Relaxed structures: MgZn3STe3

A uniaxial stress strained MgZn3STe3 along [100]. Positive strain is tensile. Indices refer to the conventional cell of the ordered crystal (Amm2). The atoms and the rest of the lattice relaxed, so that the only stress is the imposed one.

MgZn3STe3 (Amm2), relaxed in HSE06 (VASP):
{"group": "Amm2", "cell": {"a": 4.274, "b": 8.557, "c": 12.107}, "sites": [["Mg", "2a", 0, 0, 0.25], ["S", "2b", 0.5, 0, 0.6253], ["Te", "2b", 0.5, 0, 0.1157], ["Te", "4d", 0, 0.2431, 0.8786], ["Zn", "2a", 0, 0, 0.7364], ["Zn", "4e", 0.5, 0.2297, 0.5077]]}

MgZn3STe3 (Amm2), -2% uniaxial strain along [100], relaxed in HSE06 (VASP):
{"group": "Amm2", "cell": {"a": 4.188, "b": 8.561, "c": 12.237}, "sites": [["Mg", "2a", 0, 0, 0.2519], ["S", "2b", 0.5, 0, 0.6246], ["Te", "2b", 0.5, 0, 0.1153], ["Te", "4d", 0, 0.2423, 0.8778], ["Zn", "2a", 0, 0, 0.7359], ["Zn", "4e", 0.5, 0.2304, 0.5084]]}

MgZn3STe3 (Amm2), -2% uniaxial strain along [100], relaxed in PBEsol (GPAW):
{"group": "Amm2", "cell": {"a": 4.138, "b": 8.471, "c": 12.11}, "sites": [["Mg", "2a", 0, 0, 0.2524], ["S", "2b", 0.5, 0, 0.6246], ["Te", "2b", 0.5, 0, 0.1135], ["Te", "4d", 0, 0.2404, 0.8785], ["Zn", "2a", 0, 0, 0.7356], ["Zn", "4e", 0.5, 0.2298, 0.5085]]}

MgZn3STe3 (Amm2), -2% uniaxial strain along [100], relaxed in r2SCAN (VASP):
{"group": "Amm2", "cell": {"a": 4.172, "b": 8.529, "c": 12.197}, "sites": [["Mg", "2a", 0, 0, 0.2519], ["S", "2b", 0.5, 0, 0.6244], ["Te", "2b", 0.5, 0, 0.1149], ["Te", "4d", 0, 0.242, 0.8779], ["Zn", "2a", 0, 0, 0.7358], ["Zn", "4e", 0.5, 0.2305, 0.5085]]}

MgZn3STe3 (Amm2), -1% uniaxial strain along [100], relaxed in HSE06 (VASP):
{"group": "Amm2", "cell": {"a": 4.231, "b": 8.558, "c": 12.173}, "sites": [["Mg", "2a", 0, 0, 0.2509], ["S", "2b", 0.5, 0, 0.625], ["Te", "2b", 0.5, 0, 0.1155], ["Te", "4d", 0, 0.2427, 0.8782], ["Zn", "2a", 0, 0, 0.7361], ["Zn", "4e", 0.5, 0.2301, 0.508]]}

MgZn3STe3 (Amm2), -1% uniaxial strain along [100], relaxed in PBEsol (GPAW):
{"group": "Amm2", "cell": {"a": 4.181, "b": 8.469, "c": 12.045}, "sites": [["Mg", "2a", 0, 0, 0.2515], ["S", "2b", 0.5, 0, 0.625], ["Te", "2b", 0.5, 0, 0.1137], ["Te", "4d", 0, 0.2407, 0.8789], ["Zn", "2a", 0, 0, 0.7357], ["Zn", "4e", 0.5, 0.2296, 0.5081]]}

MgZn3STe3 (Amm2), -1% uniaxial strain along [100], relaxed in r2SCAN (VASP):
{"group": "Amm2", "cell": {"a": 4.214, "b": 8.528, "c": 12.13}, "sites": [["Mg", "2a", 0, 0, 0.251], ["S", "2b", 0.5, 0, 0.6247], ["Te", "2b", 0.5, 0, 0.1152], ["Te", "4d", 0, 0.2423, 0.8784], ["Zn", "2a", 0, 0, 0.7361], ["Zn", "4e", 0.5, 0.2303, 0.5081]]}

MgZn3STe3 (Amm2), +1% uniaxial strain along [100], relaxed in HSE06 (VASP):
{"group": "Amm2", "cell": {"a": 4.316, "b": 8.555, "c": 12.04}, "sites": [["Mg", "2a", 0, 0, 0.249], ["S", "2b", 0.5, 0, 0.6257], ["Te", "2b", 0.5, 0, 0.1159], ["Te", "4d", 0, 0.2435, 0.879], ["Zn", "2a", 0, 0, 0.7367], ["Zn", "4e", 0.5, 0.2293, 0.5074]]}

MgZn3STe3 (Amm2), +1% uniaxial strain along [100], relaxed in PBEsol (GPAW):
{"group": "Amm2", "cell": {"a": 4.265, "b": 8.465, "c": 11.911}, "sites": [["Mg", "2a", 0, 0, 0.2495], ["S", "2b", 0.5, 0, 0.6258], ["Te", "2b", 0.5, 0, 0.1142], ["Te", "4d", 0, 0.2415, 0.8798], ["Zn", "2a", 0, 0, 0.7361], ["Zn", "4e", 0.5, 0.229, 0.5074]]}

MgZn3STe3 (Amm2), +1% uniaxial strain along [100], relaxed in r2SCAN (VASP):
{"group": "Amm2", "cell": {"a": 4.299, "b": 8.528, "c": 11.994}, "sites": [["Mg", "2a", 0, 0, 0.2486], ["S", "2b", 0.5, 0, 0.6257], ["Te", "2b", 0.5, 0, 0.1152], ["Te", "4d", 0, 0.2435, 0.8792], ["Zn", "2a", 0, 0, 0.7371], ["Zn", "4e", 0.5, 0.229, 0.5076]]}

MgZn3STe3 (Amm2), +2% uniaxial strain along [100], relaxed in HSE06 (VASP):
{"group": "Amm2", "cell": {"a": 4.359, "b": 8.555, "c": 11.972}, "sites": [["Mg", "2a", 0, 0, 0.2479], ["S", "2b", 0.5, 0, 0.626], ["Te", "2b", 0.5, 0, 0.116], ["Te", "4d", 0, 0.2439, 0.8794], ["Zn", "2a", 0, 0, 0.7371], ["Zn", "4e", 0.5, 0.2289, 0.5071]]}

MgZn3STe3 (Amm2), +2% uniaxial strain along [100], relaxed in PBEsol (GPAW):
{"group": "Amm2", "cell": {"a": 4.307, "b": 8.464, "c": 11.842}, "sites": [["Mg", "2a", 0, 0, 0.2485], ["S", "2b", 0.5, 0, 0.6262], ["Te", "2b", 0.5, 0, 0.1144], ["Te", "4d", 0, 0.242, 0.8803], ["Zn", "2a", 0, 0, 0.7363], ["Zn", "4e", 0.5, 0.2286, 0.507]]}

MgZn3STe3 (Amm2), +2% uniaxial strain along [100], relaxed in r2SCAN (VASP):
{"group": "Amm2", "cell": {"a": 4.342, "b": 8.528, "c": 11.927}, "sites": [["Mg", "2a", 0, 0, 0.2472], ["S", "2b", 0.5, 0, 0.6263], ["Te", "2b", 0.5, 0, 0.1149], ["Te", "4d", 0, 0.2442, 0.8796], ["Zn", "2a", 0, 0, 0.7378], ["Zn", "4e", 0.5, 0.2282, 0.5073]]}

MgZn3STe3 (Amm2), +2% uniaxial strain along [100], other dimensions held, relaxed in HSE06 (VASP):
{"group": "Amm2", "cell": {"a": 4.359, "b": 8.557, "c": 12.107}, "sites": [["Mg", "2a", 0, 0, 0.248], ["S", "2b", 0.5, 0, 0.6257], ["Te", "2b", 0.5, 0, 0.1162], ["Te", "4d", 0, 0.244, 0.8794], ["Zn", "2a", 0, 0, 0.7373], ["Zn", "4e", 0.5, 0.2292, 0.507]]}

MgZn3STe3 (Amm2), +2% uniaxial strain along [100], other dimensions held, relaxed in PBEsol (GPAW):
{"group": "Amm2", "cell": {"a": 4.307, "b": 8.466, "c": 11.979}, "sites": [["Mg", "2a", 0, 0, 0.2486], ["S", "2b", 0.5, 0, 0.6257], ["Te", "2b", 0.5, 0, 0.1146], ["Te", "4d", 0, 0.242, 0.8803], ["Zn", "2a", 0, 0, 0.7365], ["Zn", "4e", 0.5, 0.229, 0.507]]}

MgZn3STe3 (Amm2), +2% uniaxial strain along [100], other dimensions held, relaxed in r2SCAN (VASP):
{"group": "Amm2", "cell": {"a": 4.342, "b": 8.528, "c": 12.063}, "sites": [["Mg", "2a", 0, 0, 0.2479], ["S", "2b", 0.5, 0, 0.6255], ["Te", "2b", 0.5, 0, 0.1157], ["Te", "4d", 0, 0.2438, 0.8796], ["Zn", "2a", 0, 0, 0.7375], ["Zn", "4e", 0.5, 0.2292, 0.5071]]}
